Relaxed structures: Y3In3TiS8

One point defect at a time was put into Y3In3TiS8: Ti-on-In antisite; H interstitial. The perfect cell has 30 atoms. Its lattice was held, and the atoms relaxed.

Y3In3TiS8 (R-3m), relaxed in r2SCAN (our DFT code):
{"group": "R-3m", "cell": {"a": 7.746, "c": 22.241}, "sites": [["In", "9e", 0, 0.5, 0], ["S", "6c", 0, 0, 0.235], ["S", "18h", 0.029, 0.5145, 0.2312], ["Ti", "3b", 0, 0, 0.5], ["Y", "9d", 0, 0.5, 0.5]]}

Y3In3TiS8 (R-3m), relaxed in PBEsol (our DFT code):
{"group": "R-3m", "cell": {"a": 7.619, "c": 21.763}, "sites": [["In", "9e", 0, 0.5, 0], ["S", "6c", 0, 0, 0.237], ["S", "18h", 0.0293, 0.5147, 0.2331], ["Ti", "3b", 0, 0, 0.5], ["Y", "9d", 0, 0.5, 0.5]]}

Y3In3TiS8 (R-3m), relaxed in vdW-DF3-opt1 (Quantum ESPRESSO):
{"group": "R-3m", "cell": {"a": 7.662, "c": 21.912}, "sites": [["In", "9e", 0, 0.5, 0], ["S", "6c", 0, 0, 0.2366], ["S", "18h", 0.0287, 0.5143, 0.2327], ["Ti", "3b", 0, 0, 0.5], ["Y", "9d", 0, 0.5, 0.5]]}

Y3In3TiS8 (R-3m), relaxed in r2SCAN+rVV10 (our DFT code):
{"group": "R-3m", "cell": {"a": 7.699, "c": 22.009}, "sites": [["In", "9e", 0, 0.5, 0], ["S", "6c", 0, 0, 0.236], ["S", "18h", 0.0286, 0.5143, 0.2323], ["Ti", "3b", 0, 0, 0.5], ["Y", "9d", 0, 0.5, 0.5]]}

A neutral Ti-on-In antisite in Y3In3TiS8 (R-3m), 30-atom cell, spin-polarized, relaxed in r2SCAN (our DFT code):
{"group": "C2/m", "cell": {"a": 13.416, "b": 7.746, "c": 15.487, "beta": 106.78}, "sites": [["In", "2b", 0, 0.5, 0], ["In", "4e", 0.25, 0.25, 0], ["In", "4f", 0.25, 0.25, 0.5], ["S", "4i", 0.1136, 0.5, 0.8404], ["S", "4i", 0.1174, 0, 0.37], ["S", "4i", 0.1216, 0, 0.8377], ["S", "4i", 0.1377, 0.5, 0.3554], ["S", "8j", 0.1217, 0.2213, 0.6303], ["S", "8j", 0.1546, 0.2634, 0.1687], ["Ti", "2c", 0, 0, 0.5], ["Ti", "4i", 0.2401, 0, 0.7352], ["Y", "4i", 0.2372, 0.5, 0.7291], ["Y", "8j", 0.0071, 0.249, 0.2572]]}

A neutral Ti-on-In antisite in Y3In3TiS8 (R-3m), 30-atom cell, spin-polarized, relaxed in PBEsol (our DFT code):
{"group": "C2/m", "cell": {"a": 13.196, "b": 7.619, "c": 15.161, "beta": 106.87}, "sites": [["In", "2b", 0, 0.5, 0], ["In", "4e", 0.25, 0.25, 0], ["In", "4f", 0.25, 0.25, 0.5], ["S", "4i", 0.115, 0.5, 0.8421], ["S", "4i", 0.1169, 0, 0.3756], ["S", "4i", 0.122, 0, 0.8383], ["S", "4i", 0.1404, 0.5, 0.3606], ["S", "8j", 0.1202, 0.2208, 0.625], ["S", "8j", 0.156, 0.2658, 0.1689], ["Ti", "2c", 0, 0, 0.5], ["Ti", "4i", 0.2379, 0, 0.7324], ["Y", "4i", 0.2368, 0.5, 0.7269], ["Y", "8j", 0.0074, 0.2495, 0.2589]]}

A neutral Ti-on-In antisite in Y3In3TiS8 (R-3m), 30-atom cell, spin-polarized, relaxed in r2SCAN+rVV10 (our DFT code):
{"group": "C2/m", "cell": {"a": 13.335, "b": 7.699, "c": 15.332, "beta": 106.85}, "sites": [["In", "2b", 0, 0.5, 0], ["In", "4e", 0.25, 0.25, 0], ["In", "4f", 0.25, 0.25, 0.5], ["S", "4i", 0.1148, 0.5, 0.842], ["S", "4i", 0.1172, 0, 0.3713], ["S", "4i", 0.1222, 0, 0.8395], ["S", "4i", 0.1378, 0.5, 0.3568], ["S", "8j", 0.1217, 0.2221, 0.6292], ["S", "8j", 0.1534, 0.2634, 0.1669], ["Ti", "2c", 0, 0, 0.5], ["Ti", "4i", 0.2405, 0, 0.7357], ["Y", "4i", 0.2376, 0.5, 0.7291], ["Y", "8j", 0.0066, 0.2493, 0.2569]]}

A neutral H interstitial in Y3In3TiS8 (R-3m), 30-atom cell, relaxed in r2SCAN (our DFT code):
{"group": "R3m", "cell": {"a": 7.746, "c": 44.482}, "sites": [["H", "3a", 0, 0, 0.5588], ["In", "9b", 0.0056, 0.5028, 0.4907], ["In", "9b", 0.0133, 0.5066, 0.988], ["S", "3a", 0, 0, 0.1101], ["S", "3a", 0, 0, 0.3758], ["S", "3a", 0, 0, 0.6158], ["S", "3a", 0, 0, 0.8718], ["S", "9b", 0.0285, 0.5142, 0.3754], ["S", "9b", 0.0411, 0.5206, 0.8704], ["S", "9b", 0.1808, 0.3616, 0.9358], ["S", "9b", 0.1826, 0.3652, 0.4405], ["Ti", "3a", 0, 0, 0.2366], ["Ti", "3a", 0, 0, 0.7407], ["Y", "9b", 0.0006, 0.5003, 0.7413], ["Y", "9b", 0.0209, 0.5105, 0.238]]}

A neutral H interstitial in Y3In3TiS8 (R-3m), 30-atom cell, relaxed in PBEsol (our DFT code):
{"group": "R3m", "cell": {"a": 7.619, "c": 43.525}, "sites": [["H", "3a", 0, 0, 0.4411], ["In", "9b", 0.17, 0.3401, 0.8425], ["In", "9b", 0.1727, 0.3455, 0.3444], ["S", "3a", 0, 0, 0.1279], ["S", "3a", 0, 0, 0.3836], ["S", "3a", 0, 0, 0.6264], ["S", "3a", 0, 0, 0.89], ["S", "9b", 0.0292, 0.5146, 0.3955], ["S", "9b", 0.0318, 0.5159, 0.8932], ["S", "9b", 0.1811, 0.3621, 0.9602], ["S", "9b", 0.1867, 0.3734, 0.4628], ["Ti", "3a", 0, 0, 0.2602], ["Ti", "3a", 0, 0, 0.7624], ["Y", "9b", 0.1673, 0.3347, 0.5929], ["Y", "9b", 0.1766, 0.3531, 0.0945]]}

A neutral H interstitial in Y3In3TiS8 (R-3m), 30-atom cell, relaxed in vdW-DF3-opt1 (Quantum ESPRESSO):
{"group": "R3m", "cell": {"a": 7.662, "c": 43.823}, "sites": [["H", "3a", 0, 0, 0.4411], ["In", "9b", 0.17, 0.3401, 0.8424], ["In", "9b", 0.1726, 0.3452, 0.3445], ["S", "3a", 0, 0, 0.1277], ["S", "3a", 0, 0, 0.3838], ["S", "3a", 0, 0, 0.6262], ["S", "3a", 0, 0, 0.8903], ["S", "9b", 0.0283, 0.5142, 0.3958], ["S", "9b", 0.0311, 0.5155, 0.8935], ["S", "9b", 0.1808, 0.3616, 0.9599], ["S", "9b", 0.1868, 0.3735, 0.4626], ["Ti", "3a", 0, 0, 0.2603], ["Ti", "3a", 0, 0, 0.7624], ["Y", "9b", 0.1673, 0.3346, 0.5929], ["Y", "9b", 0.1768, 0.3536, 0.0945]]}

A neutral H interstitial in Y3In3TiS8 (R-3m), 30-atom cell, relaxed in r2SCAN+rVV10 (our DFT code):
{"group": "R3m", "cell": {"a": 7.699, "c": 44.019}, "sites": [["H", "3a", 0, 0, 0.559], ["In", "9b", 0.0064, 0.5032, 0.4908], ["In", "9b", 0.0135, 0.5068, 0.9885], ["S", "3a", 0, 0, 0.1104], ["S", "3a", 0, 0, 0.3751], ["S", "3a", 0, 0, 0.6164], ["S", "3a", 0, 0, 0.8717], ["S", "9b", 0.0279, 0.514, 0.3743], ["S", "9b", 0.0402, 0.5201, 0.87], ["S", "9b", 0.1808, 0.3615, 0.9365], ["S", "9b", 0.1824, 0.3648, 0.4406], ["Ti", "3a", 0, 0, 0.2367], ["Ti", "3a", 0, 0, 0.7404], ["Y", "9b", 0.001, 0.5005, 0.741], ["Y", "9b", 0.0206, 0.5103, 0.2383]]}
